Relaxed structures: Ge5Si3

A uniaxial stress strained Ge5Si3 along [11-20]. Positive strain is tensile. Indices refer to the conventional cell of the ordered crystal (R3m). On the cubic axes of the simpler crystal in which Si and Ge aren't told apart, [11-20] is of the type <110>. The atoms and the rest of the lattice relaxed, so that the only stress is the imposed one.

Ge5Si3 (R3m), relaxed in HSE06:
{"group": "R3m", "cell": {"a": 3.949, "c": 38.683}, "sites": [["Ge", "3a", 0, 0, 0.2492], ["Ge", "3a", 0, 0, 0.5001], ["Ge", "3a", 0, 0, 0.687], ["Ge", "3a", 0, 0, 0.7508], ["Ge", "3a", 0, 0, 0.9379], ["Si", "3a", 0, 0, 0.1872], ["Si", "3a", 0, 0, 0.4378], ["Si", "3a", 0, 0, 0]]}

Ge5Si3 (R3m), relaxed in HSEsol:
{"group": "R3m", "cell": {"a": 3.921, "c": 38.393}, "sites": [["Ge", "3a", 0, 0, 0.2493], ["Ge", "3a", 0, 0, 0.5001], ["Ge", "3a", 0, 0, 0.687], ["Ge", "3a", 0, 0, 0.7507], ["Ge", "3a", 0, 0, 0.9379], ["Si", "3a", 0, 0, 0.1872], ["Si", "3a", 0, 0, 0.4378], ["Si", "3a", 0, 0, 0]]}

Ge5Si3 (R3m), -1.2% uniaxial strain along [11-20], relaxed in HSE06:
{"group": "Cm", "cell": {"a": 6.858, "b": 3.901, "c": 13.109, "beta": 99.85}, "sites": [["Ge", "2a", 0.1877, 0.5, 0.0612], ["Ge", "2a", 0.2486, 0, 0.7475], ["Ge", "2a", 0.2501, 0.5, 0.2521], ["Ge", "2a", 0.4386, 0.5, 0.814], ["Ge", "2a", 0.4994, 0, 0.5], ["Si", "2a", 0.1877, 0, 0.5618], ["Si", "2a", 0.4383, 0, 0.3137], ["Si", "2a", 0.4995, 0.5, 0.9997]]}

Ge5Si3 (R3m), -1.2% uniaxial strain along [11-20], relaxed in PBEsol:
{"group": "Cm", "cell": {"a": 6.848, "b": 3.894, "c": 13.073, "beta": 99.85}, "sites": [["Ge", "2a", 0.1877, 0.5, 0.0612], ["Ge", "2a", 0.2486, 0, 0.7475], ["Ge", "2a", 0.2501, 0.5, 0.2522], ["Ge", "2a", 0.4386, 0.5, 0.814], ["Ge", "2a", 0.4994, 0, 0.5], ["Si", "2a", 0.1877, 0, 0.5617], ["Si", "2a", 0.4383, 0, 0.3136], ["Si", "2a", 0.4996, 0.5, 0.9998]]}

Ge5Si3 (R3m), -1.2% uniaxial strain along [11-20], relaxed in r2SCAN:
{"group": "Cm", "cell": {"a": 6.85, "b": 3.897, "c": 13.084, "beta": 99.86}, "sites": [["Ge", "2a", 0.1877, 0.5, 0.0612], ["Ge", "2a", 0.2487, 0, 0.7475], ["Ge", "2a", 0.2501, 0.5, 0.2521], ["Ge", "2a", 0.4386, 0.5, 0.814], ["Ge", "2a", 0.4994, 0, 0.5], ["Si", "2a", 0.1877, 0, 0.5618], ["Si", "2a", 0.4382, 0, 0.3136], ["Si", "2a", 0.4996, 0.5, 0.9998]]}

Ge5Si3 (R3m), -1.2% uniaxial strain along [11-20], relaxed in HSEsol:
{"group": "Cm", "cell": {"a": 6.811, "b": 3.874, "c": 13.011, "beta": 99.85}, "sites": [["Ge", "2a", 0.1878, 0.5, 0.0613], ["Ge", "2a", 0.2487, 0, 0.7477], ["Ge", "2a", 0.25, 0.5, 0.252], ["Ge", "2a", 0.4386, 0.5, 0.8139], ["Ge", "2a", 0.4994, 0, 0.5], ["Si", "2a", 0.1877, 0, 0.5618], ["Si", "2a", 0.4383, 0, 0.3135], ["Si", "2a", 0.4995, 0.5, 0.9998]]}

Ge5Si3 (R3m), +1.2% uniaxial strain along [11-20], relaxed in HSE06:
{"group": "Cm", "cell": {"a": 6.82, "b": 3.996, "c": 13.08, "beta": 100.21}, "sites": [["Ge", "2a", 0.0627, 0, 0.1865], ["Ge", "2a", 0.2486, 0, 0.7475], ["Ge", "2a", 0.2502, 0.5, 0.2521], ["Ge", "2a", 0.3137, 0, 0.9392], ["Ge", "2a", 0.4993, 0, 0.4996], ["Si", "2a", 0.0626, 0.5, 0.6867], ["Si", "2a", 0.3133, 0.5, 0.4385], ["Si", "2a", 0.4996, 0.5, 0.9999]]}

Ge5Si3 (R3m), +1.2% uniaxial strain along [11-20], relaxed in PBEsol:
{"group": "Cm", "cell": {"a": 6.806, "b": 3.989, "c": 13.043, "beta": 100.23}, "sites": [["Ge", "2a", 0.0627, 0, 0.1864], ["Ge", "2a", 0.2485, 0, 0.7474], ["Ge", "2a", 0.2501, 0.5, 0.2521], ["Ge", "2a", 0.3138, 0, 0.9393], ["Ge", "2a", 0.4993, 0, 0.4996], ["Si", "2a", 0.0627, 0.5, 0.6868], ["Si", "2a", 0.3133, 0.5, 0.4386], ["Si", "2a", 0.4996, 0.5, 0.9998]]}

Ge5Si3 (R3m), +1.2% uniaxial strain along [11-20], relaxed in r2SCAN:
{"group": "Cm", "cell": {"a": 6.812, "b": 3.991, "c": 13.057, "beta": 100.21}, "sites": [["Ge", "2a", 0.0007, 0.5, 0.5004], ["Ge", "2a", 0.1863, 0.5, 0.0607], ["Ge", "2a", 0.2498, 0, 0.7479], ["Ge", "2a", 0.2514, 0.5, 0.2525], ["Ge", "2a", 0.4373, 0.5, 0.8136], ["Si", "2a", 0.0004, 0, 0.0001], ["Si", "2a", 0.1868, 0, 0.5615], ["Si", "2a", 0.4374, 0, 0.3132]]}

Ge5Si3 (R3m), +1.2% uniaxial strain along [11-20], relaxed in HSEsol:
{"group": "Cm", "cell": {"a": 6.77, "b": 3.968, "c": 12.981, "beta": 100.22}, "sites": [["Ge", "2a", 0.0628, 0, 0.1865], ["Ge", "2a", 0.2486, 0, 0.7476], ["Ge", "2a", 0.2501, 0.5, 0.2519], ["Ge", "2a", 0.3137, 0, 0.9391], ["Ge", "2a", 0.4993, 0, 0.4996], ["Si", "2a", 0.0627, 0.5, 0.6868], ["Si", "2a", 0.3133, 0.5, 0.4385], ["Si", "2a", 0.4996, 0.5, 0.9999]]}

Ge5Si3 (R3m), +2.4% uniaxial strain along [11-20], relaxed in HSE06:
{"group": "Cm", "cell": {"a": 6.8, "b": 4.043, "c": 13.067, "beta": 100.39}, "sites": [["Ge", "2a", 0.0634, 0, 0.1867], ["Ge", "2a", 0.248, 0, 0.7473], ["Ge", "2a", 0.2496, 0.5, 0.2519], ["Ge", "2a", 0.3143, 0, 0.9394], ["Ge", "2a", 0.4987, 0, 0.4994], ["Si", "2a", 0.0631, 0.5, 0.6868], ["Si", "2a", 0.3138, 0.5, 0.4387], ["Si", "2a", 0.4992, 0.5, 0.9998]]}

Ge5Si3 (R3m), +2.4% uniaxial strain along [11-20], relaxed in PBEsol:
{"group": "Cm", "cell": {"a": 6.785, "b": 4.036, "c": 13.028, "beta": 100.43}, "sites": [["Ge", "2a", 0.0634, 0, 0.1867], ["Ge", "2a", 0.2478, 0, 0.7472], ["Ge", "2a", 0.2495, 0.5, 0.2519], ["Ge", "2a", 0.3145, 0, 0.9395], ["Ge", "2a", 0.4986, 0, 0.4993], ["Si", "2a", 0.0631, 0.5, 0.6869], ["Si", "2a", 0.3139, 0.5, 0.4388], ["Si", "2a", 0.4992, 0.5, 0.9997]]}

Ge5Si3 (R3m), +2.4% uniaxial strain along [11-20], relaxed in r2SCAN:
{"group": "Cm", "cell": {"a": 6.792, "b": 4.039, "c": 13.044, "beta": 100.4}, "sites": [["Ge", "2a", 0.0633, 0, 0.1867], ["Ge", "2a", 0.2479, 0, 0.7473], ["Ge", "2a", 0.2496, 0.5, 0.2519], ["Ge", "2a", 0.3144, 0, 0.9395], ["Ge", "2a", 0.4987, 0, 0.4994], ["Si", "2a", 0.063, 0.5, 0.6869], ["Si", "2a", 0.3137, 0.5, 0.4387], ["Si", "2a", 0.4993, 0.5, 0.9998]]}

Ge5Si3 (R3m), +2.4% uniaxial strain along [11-20], relaxed in HSEsol:
{"group": "Cm", "cell": {"a": 6.75, "b": 4.015, "c": 12.967, "beta": 100.41}, "sites": [["Ge", "2a", 0.0014, 0.5, 0.5006], ["Ge", "2a", 0.1856, 0.5, 0.0606], ["Ge", "2a", 0.2505, 0, 0.7483], ["Ge", "2a", 0.2521, 0.5, 0.2526], ["Ge", "2a", 0.4366, 0.5, 0.8132], ["Si", "2a", 0.0008, 0, 0.0003], ["Si", "2a", 0.1862, 0, 0.5613], ["Si", "2a", 0.4369, 0, 0.313]]}

Ge5Si3 (R3m), +2.4% uniaxial strain along [11-20], other dimensions held, relaxed in HSE06:
{"group": "Cm", "cell": {"a": 6.839, "b": 4.043, "c": 13.094, "beta": 100.03}, "sites": [["Ge", "2a", 0.0012, 0.5, 0.5006], ["Ge", "2a", 0.1857, 0.5, 0.0606], ["Ge", "2a", 0.2503, 0, 0.7481], ["Ge", "2a", 0.252, 0.5, 0.2527], ["Ge", "2a", 0.4367, 0.5, 0.8133], ["Si", "2a", 0.0007, 0, 0.0001], ["Si", "2a", 0.1863, 0, 0.5614], ["Si", "2a", 0.437, 0, 0.3132]]}

Ge5Si3 (R3m), +2.4% uniaxial strain along [11-20], other dimensions held, relaxed in PBEsol:
{"group": "Cm", "cell": {"a": 6.827, "b": 4.036, "c": 13.058, "beta": 100.04}, "sites": [["Ge", "2a", 0.0013, 0.5, 0.5006], ["Ge", "2a", 0.1855, 0.5, 0.0605], ["Ge", "2a", 0.2504, 0, 0.7481], ["Ge", "2a", 0.2522, 0.5, 0.2528], ["Ge", "2a", 0.4366, 0.5, 0.8133], ["Si", "2a", 0.0007, 0, 0.0003], ["Si", "2a", 0.1863, 0, 0.5612], ["Si", "2a", 0.4371, 0, 0.3131]]}

Ge5Si3 (R3m), +2.4% uniaxial strain along [11-20], other dimensions held, relaxed in r2SCAN:
{"group": "Cm", "cell": {"a": 6.831, "b": 4.039, "c": 13.071, "beta": 100.03}, "sites": [["Ge", "2a", 0.0012, 0.5, 0.5006], ["Ge", "2a", 0.1856, 0.5, 0.0605], ["Ge", "2a", 0.2503, 0, 0.7481], ["Ge", "2a", 0.252, 0.5, 0.2527], ["Ge", "2a", 0.4367, 0.5, 0.8133], ["Si", "2a", 0.0006, 0, 0.0002], ["Si", "2a", 0.1864, 0, 0.5614], ["Si", "2a", 0.4371, 0, 0.3131]]}

Ge5Si3 (R3m), +2.4% uniaxial strain along [11-20], other dimensions held, relaxed in HSEsol:
{"group": "Cm", "cell": {"a": 6.791, "b": 4.015, "c": 12.997, "beta": 100.03}, "sites": [["Ge", "2a", 0.0013, 0.5, 0.5006], ["Ge", "2a", 0.1856, 0.5, 0.0607], ["Ge", "2a", 0.2504, 0, 0.7483], ["Ge", "2a", 0.252, 0.5, 0.2526], ["Ge", "2a", 0.4366, 0.5, 0.8132], ["Si", "2a", 0.0007, 0, 0.0002], ["Si", "2a", 0.1863, 0, 0.5614], ["Si", "2a", 0.437, 0, 0.3131]]}
